Computed properties of Ni3Ge4 (C2/m)

The starting structure is a calculated one from the Alexandria database (agm002167600).

How was it computed?
The geometry is from r2SCAN (our DFT code, 500 eV cutoff) under symmetry constraints. Single-point runs followed with the hybrid HSE06 (our DFT code). Values from PBEsol (our DFT code) and the machine-learned potential PET-OMat-S follow a separate relaxation.

Computing times, on virtual CPUs of a shared AMD EPYC server
Method | k-points | One run
r2SCAN (our DFT code) | 11×11×8 | 2.7 min on 1 CPU
r2SCAN (VASP) | 11×11×8 | not given
PBEsol (our DFT code) | 11×11×8 | 94 s on 1 CPU
r2SCAN (our DFT code, second run) | 11×11×8 | 1.8 min on 1 CPU
HSE06 (our DFT code) | 10×10×8 | 2.1 min on 12 CPUs
HISS (our DFT code) | 10×10×8 | 77 s on 12 CPUs
PET-OMat-S | n/a | under 1 s on 1 CPU
One run is the wall time to compute the 7-atom cell from scratch, at fixed geometry with those k-points, plus any analysis of its bands, orbitals and charges, which differs between methods.

The properties listed below are for a state with no moment on Ni. HSE06 tends to make a metal's bands too wide and its moments too large, so a GGA is often nearer to measurement. The density of states is a broadened average over interpolated bands, and can be 20% or more from the value at the Fermi level itself.

Where are the atoms?
The crystal is monoclinic (C2/m). Its primitive cell in POSCAR format:
Ni3Ge4
1.0
5.6002 -1.8696 0.0139
5.6002 1.8696 0.0139
-1.1092 0 4.6879
Ni Ge
3 4
Direct
0 0 0
0.2115 0.2115 0.3326
0.7885 0.7885 0.6674
0.1774 0.1774 0.8204
0.8226 0.8226 0.1796
0.4333 0.4333 0.6782
0.5667 0.5667 0.3218

What is known of its stability?
At 0 K, PBEsol finds no imaginary vibration at the zone centre.

What does the calculation predict?
Formation energy (eV/atom): r2SCAN gives −0.188, PBEsol gives −0.310, PET-OMat-S gives −0.250
Volume per atom (Å³): r2SCAN gives 14.03, PBEsol gives 13.88, PET-OMat-S gives 14.44
Bulk modulus (GPa): PBEsol gives 145, PET-OMat-S gives 125
Density of states at E_F (states/eV per atom): r2SCAN gives 0.38, HSE06 gives 0.30, PBEsol gives 0.39
Shear modulus (GPa): PBEsol gives 61, PET-OMat-S gives 54
Debye temperature from elasticity (K): PBEsol gives 383, PET-OMat-S gives 363
Highest phonon at Γ (cm⁻¹): PBEsol gives 304, PET-OMat-S gives 292

It has no band gap in r2SCAN, and the states at the Fermi level are mainly Ni d and Ge p. It has none in HSE06 or HISS either.